Relaxed structures: GaAlN2

Biaxial strain was applied to GaAlN2 in the (100) plane. Positive strain is tensile. Indices refer to the conventional cell of the ordered crystal (Pmn21). On the hexagonal axes of the simpler crystal in which Al and Ga aren't told apart, (100) is of the type {11-20}. The atoms and the rest of the lattice relaxed, so that the only stress is the imposed one.

GaAlN2 (Pmn21), -3% biaxial strain in the (100) plane, relaxed in PBEsol (Quantum ESPRESSO):
{"group": "Pmn2_1", "cell": {"a": 3.218, "b": 5.286, "c": 4.94}, "sites": [["Al", "2a", 0, 0.4205, 0.495], ["Ga", "2a", 0, 0.0843, 0.9958], ["N", "2a", 0, 0.0845, 0.3844], ["N", "2a", 0, 0.4312, 0.8748]]}

GaAlN2 (Pmn21), -1.5% biaxial strain in the (100) plane, relaxed in PBEsol (Quantum ESPRESSO):
{"group": "Pmn2_1", "cell": {"a": 3.179, "b": 5.368, "c": 5.016}, "sites": [["Al", "2a", 0, 0.4196, 0.4965], ["Ga", "2a", 0, 0.085, 0.9974], ["N", "2a", 0, 0.0876, 0.3827], ["N", "2a", 0, 0.4276, 0.8734]]}

GaAlN2 (Pmn21), +1.5% biaxial strain in the (100) plane, relaxed in PBEsol (Quantum ESPRESSO):
{"group": "Pmn2_1", "cell": {"a": 3.119, "b": 5.531, "c": 5.169}, "sites": [["Al", "2a", 0, 0.4183, 0.4987], ["Ga", "2a", 0, 0.0862, 0.9997], ["N", "2a", 0, 0.0924, 0.3804], ["N", "2a", 0, 0.4223, 0.8713]]}

GaAlN2 (Pmn21), +3% biaxial strain in the (100) plane, relaxed in PBEsol (Quantum ESPRESSO):
{"group": "Pmn2_1", "cell": {"a": 3.096, "b": 5.613, "c": 5.245}, "sites": [["Al", "2a", 0, 0.4178, 0.4994], ["Ga", "2a", 0, 0.0866, 0.0004], ["N", "2a", 0, 0.0941, 0.3796], ["N", "2a", 0, 0.4205, 0.8706]]}

GaAlN2 (Pmn21), +3% biaxial strain in the (100) plane, other dimensions held, relaxed in PBEsol (Quantum ESPRESSO):
{"group": "Pmn2_1", "cell": {"a": 3.147, "b": 5.613, "c": 5.245}, "sites": [["Al", "2a", 0, 0.4182, 0.4988], ["Ga", "2a", 0, 0.086, 0.9998], ["N", "2a", 0, 0.0928, 0.3802], ["N", "2a", 0, 0.4219, 0.8713]]}
